Relaxed structures: CaY2Ag2Au

In CaY2Ag2Au, a fraction x of the Ca atoms was replaced by Sr. Every composition used one cell of 12 atoms with 2 of these sites, and the atoms and the lattice relaxed.

CaY2Ag2Au (I4mm), relaxed in MS-B86bl (VASP):
{"group": "I4mm", "cell": {"a": 5.142, "c": 22.027}, "sites": [["Ag", "2a", 0, 0, 0.0915], ["Ag", "2a", 0, 0, 0.4101], ["Ag", "2a", 0, 0, 0.5919], ["Ag", "2a", 0, 0, 0.7493], ["Au", "2a", 0, 0, 0.2513], ["Au", "2a", 0, 0, 0.904], ["Ca", "4b", 0, 0.5, 0.4988], ["Y", "4b", 0, 0.5, 0.1695], ["Y", "4b", 0, 0.5, 0.3326]]}

CaY2Ag2Au (I4mm), relaxed in r2SCAN+SOC (our DFT code):
{"group": "I4mm", "cell": {"a": 5.111, "c": 21.851}, "sites": [["Ag", "2a", 0, 0, 0.0896], ["Ag", "2a", 0, 0, 0.4125], ["Ag", "2a", 0, 0, 0.5903], ["Ag", "2a", 0, 0, 0.7488], ["Au", "2a", 0, 0, 0.252], ["Au", "2a", 0, 0, 0.9051], ["Ca", "4b", 0, 0.5, 0.4987], ["Y", "4b", 0, 0.5, 0.169], ["Y", "4b", 0, 0.5, 0.3332]]}

CaY2Ag2Au (I4mm), relaxed in HISS (our DFT code):
{"group": "I4mm", "cell": {"a": 5.16, "c": 22.083}, "sites": [["Ag", "2a", 0, 0, 0.0905], ["Ag", "2a", 0, 0, 0.4113], ["Ag", "2a", 0, 0, 0.5912], ["Ag", "2a", 0, 0, 0.7494], ["Au", "2a", 0, 0, 0.2516], ["Au", "2a", 0, 0, 0.904], ["Ca", "4b", 0, 0.5, 0.4985], ["Y", "4b", 0, 0.5, 0.1699], ["Y", "4b", 0, 0.5, 0.3327]]}

CaY2Ag2Au (I4mm), relaxed in optB88-vdW (SIESTA):
{"group": "I4mm", "cell": {"a": 5.086, "c": 21.786}, "sites": [["Ag", "2a", 0, 0, 0.0887], ["Ag", "2a", 0, 0, 0.4125], ["Ag", "2a", 0, 0, 0.5888], ["Ag", "2a", 0, 0, 0.7495], ["Au", "2a", 0, 0, 0.2516], ["Au", "2a", 0, 0, 0.9075], ["Ca", "4b", 0, 0.5, 0.499], ["Y", "4b", 0, 0.5, 0.1684], ["Y", "4b", 0, 0.5, 0.3332]]}

SrCaY4Ag4Au2 (Imm2), relaxed in PBEsol (our DFT code):
{"group": "Imm2", "cell": {"a": 5.092, "b": 5.098, "c": 21.922}, "sites": [["Ag", "2b", 0, 0.5, 0.0926], ["Ag", "2b", 0, 0.5, 0.406], ["Ag", "2b", 0, 0.5, 0.751], ["Ag", "2b", 0, 0.5, 0.9052], ["Au", "2b", 0, 0.5, 0.2487], ["Au", "2b", 0, 0.5, 0.598], ["Ca", "2a", 0, 0, 0.5012], ["Sr", "2a", 0, 0, 0.0009], ["Y", "2a", 0, 0, 0.1691], ["Y", "2a", 0, 0, 0.3309], ["Y", "2a", 0, 0, 0.6674], ["Y", "2a", 0, 0, 0.8291]]}

SrCaY4Ag4Au2 (Imm2), relaxed in MS-B86bl (VASP):
{"group": "Imm2", "cell": {"a": 5.176, "b": 5.183, "c": 22.268}, "sites": [["Ag", "2b", 0, 0.5, 0.094], ["Ag", "2b", 0, 0.5, 0.4045], ["Ag", "2b", 0, 0.5, 0.7509], ["Ag", "2b", 0, 0.5, 0.9039], ["Au", "2b", 0, 0.5, 0.2487], ["Au", "2b", 0, 0.5, 0.5997], ["Ca", "2a", 0, 0, 0.5016], ["Sr", "2a", 0, 0, 0.0011], ["Y", "2a", 0, 0, 0.1695], ["Y", "2a", 0, 0, 0.3302], ["Y", "2a", 0, 0, 0.6677], ["Y", "2a", 0, 0, 0.8282]]}

SrCaY4Ag4Au2 (Imm2), relaxed in r2SCAN+SOC (our DFT code):
{"group": "Imm2", "cell": {"a": 5.148, "b": 5.156, "c": 22.096}, "sites": [["Ag", "2b", 0, 0.5, 0.0923], ["Ag", "2b", 0, 0.5, 0.4058], ["Ag", "2b", 0, 0.5, 0.7511], ["Ag", "2b", 0, 0.5, 0.9049], ["Au", "2b", 0, 0.5, 0.2483], ["Au", "2b", 0, 0.5, 0.5993], ["Ca", "2a", 0, 0, 0.5016], ["Sr", "2a", 0, 0, 0.0011], ["Y", "2a", 0, 0, 0.1692], ["Y", "2a", 0, 0, 0.3307], ["Y", "2a", 0, 0, 0.6672], ["Y", "2a", 0, 0, 0.8284]]}

SrCaY4Ag4Au2 (Imm2), relaxed in HSE06 (our DFT code):
{"group": "Imm2", "cell": {"a": 5.181, "b": 5.19, "c": 22.324}, "sites": [["Ag", "2b", 0, 0.5, 0.0929], ["Ag", "2b", 0, 0.5, 0.4055], ["Ag", "2b", 0, 0.5, 0.7508], ["Ag", "2b", 0, 0.5, 0.9047], ["Au", "2b", 0, 0.5, 0.2485], ["Au", "2b", 0, 0.5, 0.5995], ["Ca", "2a", 0, 0, 0.5016], ["Sr", "2a", 0, 0, 0.0012], ["Y", "2a", 0, 0, 0.1694], ["Y", "2a", 0, 0, 0.3302], ["Y", "2a", 0, 0, 0.6675], ["Y", "2a", 0, 0, 0.828]]}

SrCaY4Ag4Au2 (Imm2), relaxed in HISS (our DFT code):
{"group": "Imm2", "cell": {"a": 5.19, "b": 5.199, "c": 22.357}, "sites": [["Ag", "2b", 0, 0.5, 0.093], ["Ag", "2b", 0, 0.5, 0.4055], ["Ag", "2b", 0, 0.5, 0.7506], ["Ag", "2b", 0, 0.5, 0.9047], ["Au", "2b", 0, 0.5, 0.2485], ["Au", "2b", 0, 0.5, 0.5998], ["Ca", "2a", 0, 0, 0.5018], ["Sr", "2a", 0, 0, 0.0013], ["Y", "2a", 0, 0, 0.1695], ["Y", "2a", 0, 0, 0.33], ["Y", "2a", 0, 0, 0.6676], ["Y", "2a", 0, 0, 0.8277]]}

SrCaY4Ag4Au2 (Imm2), relaxed in optB88-vdW (SIESTA):
{"group": "Imm2", "cell": {"a": 5.12, "b": 5.125, "c": 22.07}, "sites": [["Ag", "2b", 0, 0.5, 0.0921], ["Ag", "2b", 0, 0.5, 0.4069], ["Ag", "2b", 0, 0.5, 0.7505], ["Ag", "2b", 0, 0.5, 0.9065], ["Au", "2b", 0, 0.5, 0.2485], ["Au", "2b", 0, 0.5, 0.5967], ["Ca", "2a", 0, 0, 0.5013], ["Sr", "2a", 0, 0, 0.0009], ["Y", "2a", 0, 0, 0.1693], ["Y", "2a", 0, 0, 0.3312], ["Y", "2a", 0, 0, 0.6673], ["Y", "2a", 0, 0, 0.8289]]}

SrY2Ag2Au (I4mm), relaxed in PBEsol (our DFT code):
{"group": "I4mm", "cell": {"a": 5.13, "c": 22.103}, "sites": [["Ag", "2a", 0, 0, 0.0975], ["Ag", "2a", 0, 0, 0.4037], ["Ag", "2a", 0, 0, 0.5985], ["Ag", "2a", 0, 0, 0.749], ["Au", "2a", 0, 0, 0.2512], ["Au", "2a", 0, 0, 0.8986], ["Sr", "4b", 0, 0.5, 0.499], ["Y", "4b", 0, 0.5, 0.1712], ["Y", "4b", 0, 0.5, 0.3306]]}

SrY2Ag2Au (I4mm), relaxed in MS-B86bl (VASP):
{"group": "I4mm", "cell": {"a": 5.215, "c": 22.451}, "sites": [["Ag", "2a", 0, 0, 0.099], ["Ag", "2a", 0, 0, 0.4025], ["Ag", "2a", 0, 0, 0.5997], ["Ag", "2a", 0, 0, 0.7491], ["Au", "2a", 0, 0, 0.2511], ["Au", "2a", 0, 0, 0.897], ["Sr", "4b", 0, 0.5, 0.4987], ["Y", "4b", 0, 0.5, 0.1718], ["Y", "4b", 0, 0.5, 0.3303]]}

SrY2Ag2Au (I4mm), relaxed in r2SCAN+SOC (our DFT code):
{"group": "I4mm", "cell": {"a": 5.189, "c": 22.287}, "sites": [["Ag", "2a", 0, 0, 0.0978], ["Ag", "2a", 0, 0, 0.4038], ["Ag", "2a", 0, 0, 0.599], ["Ag", "2a", 0, 0, 0.7489], ["Au", "2a", 0, 0, 0.2514], ["Au", "2a", 0, 0, 0.8973], ["Sr", "4b", 0, 0.5, 0.4987], ["Y", "4b", 0, 0.5, 0.1716], ["Y", "4b", 0, 0.5, 0.3306]]}

SrY2Ag2Au (I4mm), relaxed in HISS (our DFT code):
{"group": "I4mm", "cell": {"a": 5.224, "c": 22.579}, "sites": [["Ag", "2a", 0, 0, 0.0979], ["Ag", "2a", 0, 0, 0.4035], ["Ag", "2a", 0, 0, 0.5987], ["Ag", "2a", 0, 0, 0.7496], ["Au", "2a", 0, 0, 0.2512], ["Au", "2a", 0, 0, 0.8972], ["Sr", "4b", 0, 0.5, 0.4985], ["Y", "4b", 0, 0.5, 0.1722], ["Y", "4b", 0, 0.5, 0.3303]]}
